Relaxed structures: ZrMoN2

In ZrMoN2, one N atom in 16 (next to 3 Mo and 2 Zr) was replaced by F, P or S. All runs used one cell of 32 atoms, in which the atoms and the lattice relaxed.

ZrMoN2 (P-6m2), relaxed in HSE06:
{"group": "P-6m2", "cell": {"a": 3.614, "c": 4.449}, "sites": [["Mo", "1b", 0, 0, 0.5], ["N", "1a", 0, 0, 0], ["N", "1d", "1/3", "2/3", 0.5], ["Zr", "1c", "1/3", "2/3", 0]]}

ZrMoN2 (P-6m2), relaxed in HISS:
{"group": "P-6m2", "cell": {"a": 3.605, "c": 4.447}, "sites": [["Mo", "1a", 0, 0, 0], ["N", "1b", 0, 0, 0.5], ["N", "1c", "1/3", "2/3", 0], ["Zr", "1d", "1/3", "2/3", 0.5]]}

F substituting for N (next to 3 Mo and 2 Zr) in ZrMoN2 (P-6m2), 1 in 16, relaxed in r2SCAN:
{"group": "P-6m2", "cell": {"a": 7.444, "c": 8.826}, "sites": [["F", "1a", 0, 0, 0], ["Mo", "1c", "1/3", "2/3", 0], ["Mo", "1d", "1/3", "2/3", 0.5], ["Mo", "3j", 0.4404, 0.2202, 0], ["Mo", "3k", 0.353, 0.1765, 0.5], ["N", "1b", 0, 0, 0.5], ["N", "2h", "1/3", "2/3", 0.2459], ["N", "3j", 0.0405, 0.5203, 0], ["N", "3k", 0.0052, 0.5026, 0.5], ["N", "6n", 0.3288, 0.1644, 0.2368], ["Zr", "2g", 0, 0, 0.2644], ["Zr", "6n", 0.5004, 0.0008, 0.2559]]}

F substituting for N (next to 3 Mo and 2 Zr) in ZrMoN2 (P-6m2), 1 in 16, relaxed in PBEsol:
{"group": "P-6m2", "cell": {"a": 7.401, "c": 8.742}, "sites": [["F", "1a", 0, 0, 0], ["Mo", "1c", "1/3", "2/3", 0], ["Mo", "1d", "1/3", "2/3", 0.5], ["Mo", "3j", 0.4376, 0.2188, 0], ["Mo", "3k", 0.3509, 0.1754, 0.5], ["N", "1b", 0, 0, 0.5], ["N", "2h", "1/3", "2/3", 0.2467], ["N", "3j", 0.0383, 0.5191, 0], ["N", "3k", 0.0036, 0.5018, 0.5], ["N", "6n", 0.3298, 0.1649, 0.2374], ["Zr", "2g", 0, 0, 0.2632], ["Zr", "6n", 0.0004, 0.5002, 0.2551]]}

F substituting for N (next to 3 Mo and 2 Zr) in ZrMoN2 (P-6m2), 1 in 16, relaxed in r2SCAN+SOC:
{"group": "P-6m2", "cell": {"a": 7.445, "c": 8.825}, "sites": [["F", "1a", 0, 0, 0], ["Mo", "1c", "1/3", "2/3", 0], ["Mo", "1d", "1/3", "2/3", 0.5], ["Mo", "3j", 0.4404, 0.2202, 0], ["Mo", "3k", 0.353, 0.1765, 0.5], ["N", "1b", 0, 0, 0.5], ["N", "2h", "1/3", "2/3", 0.2459], ["N", "3j", 0.0405, 0.5203, 0], ["N", "3k", 0.0053, 0.5026, 0.5], ["N", "6n", 0.3288, 0.1644, 0.2368], ["Zr", "2g", 0, 0, 0.2645], ["Zr", "6n", 0.5004, 0.0008, 0.2559]]}

F substituting for N (next to 3 Mo and 2 Zr) in ZrMoN2 (P-6m2), 1 in 16, relaxed in HSE06:
{"group": "P-6m2", "cell": {"a": 7.402, "c": 8.784}, "sites": [["F", "1a", 0, 0, 0], ["Mo", "1c", "1/3", "2/3", 0], ["Mo", "1d", "1/3", "2/3", 0.5], ["Mo", "3j", 0.4404, 0.2202, 0], ["Mo", "3k", 0.3499, 0.1749, 0.5], ["N", "1b", 0, 0, 0.5], ["N", "2h", "1/3", "2/3", 0.2431], ["N", "3j", 0.0424, 0.5212, 0], ["N", "3k", 0.0033, 0.5017, 0.5], ["N", "6n", 0.3314, 0.1657, 0.2329], ["Zr", "2g", 0, 0, 0.266], ["Zr", "6n", 0.0013, 0.5007, 0.2587]]}

F substituting for N (next to 3 Mo and 2 Zr) in ZrMoN2 (P-6m2), 1 in 16, relaxed in HISS:
{"group": "P-6m2", "cell": {"a": 7.386, "c": 8.782}, "sites": [["F", "1a", 0, 0, 0], ["Mo", "1c", "1/3", "2/3", 0], ["Mo", "1d", "1/3", "2/3", 0.5], ["Mo", "3j", 0.4414, 0.2207, 0], ["Mo", "3k", 0.3446, 0.1723, 0.5], ["N", "1b", 0, 0, 0.5], ["N", "2h", "1/3", "2/3", 0.241], ["N", "3j", 0.045, 0.5225, 0], ["N", "3k", 0.0021, 0.501, 0.5], ["N", "6n", 0.331, 0.1655, 0.2314], ["Zr", "2g", 0, 0, 0.2655], ["Zr", "6n", 0.0011, 0.5005, 0.2609]]}

P substituting for N (next to 3 Mo and 2 Zr) in ZrMoN2 (P-6m2), 1 in 16, relaxed in r2SCAN:
{"group": "P-6m2", "cell": {"a": 7.332, "c": 9.093}, "sites": [["Mo", "1c", "1/3", "2/3", 0], ["Mo", "1d", "1/3", "2/3", 0.5], ["Mo", "3j", 0.3628, 0.1814, 0], ["Mo", "3k", 0.3558, 0.1779, 0.5], ["N", "1b", 0, 0, 0.5], ["N", "2h", "1/3", "2/3", 0.249], ["N", "3j", 0.0098, 0.5049, 0], ["N", "3k", 0.0051, 0.5026, 0.5], ["N", "6n", 0.3336, 0.1668, 0.2517], ["P", "1a", 0, 0, 0], ["Zr", "2g", 0, 0, 0.2735], ["Zr", "6n", 0.5009, 0.0018, 0.2512]]}

P substituting for N (next to 3 Mo and 2 Zr) in ZrMoN2 (P-6m2), 1 in 16, relaxed in PBEsol:
{"group": "P-6m2", "cell": {"a": 7.296, "c": 8.982}, "sites": [["Mo", "1c", "1/3", "2/3", 0], ["Mo", "1d", "1/3", "2/3", 0.5], ["Mo", "3j", 0.3636, 0.1818, 0], ["Mo", "3k", 0.3489, 0.1745, 0.5], ["N", "1b", 0, 0, 0.5], ["N", "2h", "1/3", "2/3", 0.2491], ["N", "3j", 0.0091, 0.5045, 0], ["N", "3k", 0.0041, 0.502, 0.5], ["N", "6n", 0.3347, 0.1673, 0.2512], ["P", "1a", 0, 0, 0], ["Zr", "2g", 0, 0, 0.2712], ["Zr", "6n", 0.5003, 0.0006, 0.2515]]}

P substituting for N (next to 3 Mo and 2 Zr) in ZrMoN2 (P-6m2), 1 in 16, relaxed in r2SCAN+SOC:
{"group": "P-6m2", "cell": {"a": 7.333, "c": 9.093}, "sites": [["Mo", "1c", "1/3", "2/3", 0], ["Mo", "1d", "1/3", "2/3", 0.5], ["Mo", "3j", 0.3629, 0.1814, 0], ["Mo", "3k", 0.3559, 0.1779, 0.5], ["N", "1b", 0, 0, 0.5], ["N", "2h", "1/3", "2/3", 0.249], ["N", "3j", 0.0099, 0.5049, 0], ["N", "3k", 0.0052, 0.5026, 0.5], ["N", "6n", 0.3336, 0.1668, 0.2517], ["P", "1a", 0, 0, 0], ["Zr", "2g", 0, 0, 0.2735], ["Zr", "6n", 0.5009, 0.0018, 0.2512]]}

P substituting for N (next to 3 Mo and 2 Zr) in ZrMoN2 (P-6m2), 1 in 16, relaxed in HSE06:
{"group": "P-6m2", "cell": {"a": 7.284, "c": 9.06}, "sites": [["Mo", "1c", "1/3", "2/3", 0], ["Mo", "1d", "1/3", "2/3", 0.5], ["Mo", "3j", 0.3621, 0.1811, 0], ["Mo", "3k", 0.3575, 0.1787, 0.5], ["N", "1b", 0, 0, 0.5], ["N", "2h", "1/3", "2/3", 0.2485], ["N", "3j", 0.0094, 0.5047, 0], ["N", "3k", 0.0038, 0.5019, 0.5], ["N", "6n", 0.333, 0.1665, 0.2513], ["P", "1a", 0, 0, 0], ["Zr", "2g", 0, 0, 0.275], ["Zr", "6n", 0.501, 0.002, 0.2511]]}

P substituting for N (next to 3 Mo and 2 Zr) in ZrMoN2 (P-6m2), 1 in 16, relaxed in HISS:
{"group": "P-6m2", "cell": {"a": 7.267, "c": 9.065}, "sites": [["Mo", "1c", "1/3", "2/3", 0], ["Mo", "1d", "1/3", "2/3", 0.5], ["Mo", "3j", 0.361, 0.1805, 0], ["Mo", "3k", 0.36, 0.18, 0.5], ["N", "1b", 0, 0, 0.5], ["N", "2h", "1/3", "2/3", 0.2473], ["N", "3j", 0.0102, 0.5051, 0], ["N", "3k", 0.0028, 0.5014, 0.5], ["N", "6n", 0.3334, 0.1667, 0.2514], ["P", "1a", 0, 0, 0], ["Zr", "2g", 0, 0, 0.2761], ["Zr", "6n", 0.5009, 0.0018, 0.2507]]}

S substituting for N (next to 3 Mo and 2 Zr) in ZrMoN2 (P-6m2), 1 in 16, relaxed in r2SCAN:
{"group": "P-6m2", "cell": {"a": 7.346, "c": 9.063}, "sites": [["Mo", "1c", "1/3", "2/3", 0], ["Mo", "1d", "1/3", "2/3", 0.5], ["Mo", "3j", 0.3712, 0.1856, 0], ["Mo", "3k", 0.3596, 0.1798, 0.5], ["N", "1b", 0, 0, 0.5], ["N", "2h", "1/3", "2/3", 0.2494], ["N", "3j", 0.0111, 0.5055, 0], ["N", "3k", 0.0065, 0.5032, 0.5], ["N", "6n", 0.3301, 0.165, 0.2502], ["S", "1a", 0, 0, 0], ["Zr", "2g", 0, 0, 0.2758], ["Zr", "6n", 0.5017, 0.0033, 0.2501]]}

S substituting for N (next to 3 Mo and 2 Zr) in ZrMoN2 (P-6m2), 1 in 16, relaxed in PBEsol:
{"group": "P-6m2", "cell": {"a": 7.308, "c": 8.953}, "sites": [["Mo", "1c", "1/3", "2/3", 0], ["Mo", "1d", "1/3", "2/3", 0.5], ["Mo", "3j", 0.3702, 0.1851, 0], ["Mo", "3k", 0.3549, 0.1775, 0.5], ["N", "1b", 0, 0, 0.5], ["N", "2h", "1/3", "2/3", 0.2495], ["N", "3j", 0.0103, 0.5051, 0], ["N", "3k", 0.0055, 0.5027, 0.5], ["N", "6n", 0.3314, 0.1657, 0.2499], ["S", "1a", 0, 0, 0], ["Zr", "2g", 0, 0, 0.2733], ["Zr", "6n", 0.501, 0.0021, 0.2506]]}

S substituting for N (next to 3 Mo and 2 Zr) in ZrMoN2 (P-6m2), 1 in 16, relaxed in r2SCAN+SOC:
{"group": "P-6m2", "cell": {"a": 7.347, "c": 9.064}, "sites": [["Mo", "1c", "1/3", "2/3", 0], ["Mo", "1d", "1/3", "2/3", 0.5], ["Mo", "3j", 0.3714, 0.1857, 0], ["Mo", "3k", 0.3597, 0.1799, 0.5], ["N", "1b", 0, 0, 0.5], ["N", "2h", "1/3", "2/3", 0.2495], ["N", "3j", 0.0112, 0.5056, 0], ["N", "3k", 0.0065, 0.5033, 0.5], ["N", "6n", 0.33, 0.165, 0.2502], ["S", "1a", 0, 0, 0], ["Zr", "2g", 0, 0, 0.2758], ["Zr", "6n", 0.5017, 0.0034, 0.2501]]}

S substituting for N (next to 3 Mo and 2 Zr) in ZrMoN2 (P-6m2), 1 in 16, relaxed in HSE06:
{"group": "P-6m2", "cell": {"a": 7.298, "c": 9.031}, "sites": [["Mo", "1c", "1/3", "2/3", 0], ["Mo", "1d", "1/3", "2/3", 0.5], ["Mo", "3j", 0.3708, 0.1854, 0], ["Mo", "3k", 0.3601, 0.18, 0.5], ["N", "1b", 0, 0, 0.5], ["N", "2h", "1/3", "2/3", 0.2492], ["N", "3j", 0.0096, 0.5048, 0], ["N", "3k", 0.0055, 0.5027, 0.5], ["N", "6n", 0.3292, 0.1646, 0.2499], ["S", "1a", 0, 0, 0], ["Zr", "2g", 0, 0, 0.2767], ["Zr", "6n", 0.5019, 0.0039, 0.2499]]}

S substituting for N (next to 3 Mo and 2 Zr) in ZrMoN2 (P-6m2), 1 in 16, relaxed in HISS:
{"group": "P-6m2", "cell": {"a": 7.28, "c": 9.047}, "sites": [["Mo", "1c", "1/3", "2/3", 0], ["Mo", "1d", "1/3", "2/3", 0.5], ["Mo", "3j", 0.3717, 0.1858, 0], ["Mo", "3k", 0.3615, 0.1807, 0.5], ["N", "1b", 0, 0, 0.5], ["N", "2h", "1/3", "2/3", 0.2489], ["N", "3j", 0.0081, 0.504, 0], ["N", "3k", 0.0049, 0.5025, 0.5], ["N", "6n", 0.3291, 0.1646, 0.25], ["S", "1a", 0, 0, 0], ["Zr", "2g", 0, 0, 0.2776], ["Zr", "6n", 0.5021, 0.0042, 0.2496]]}
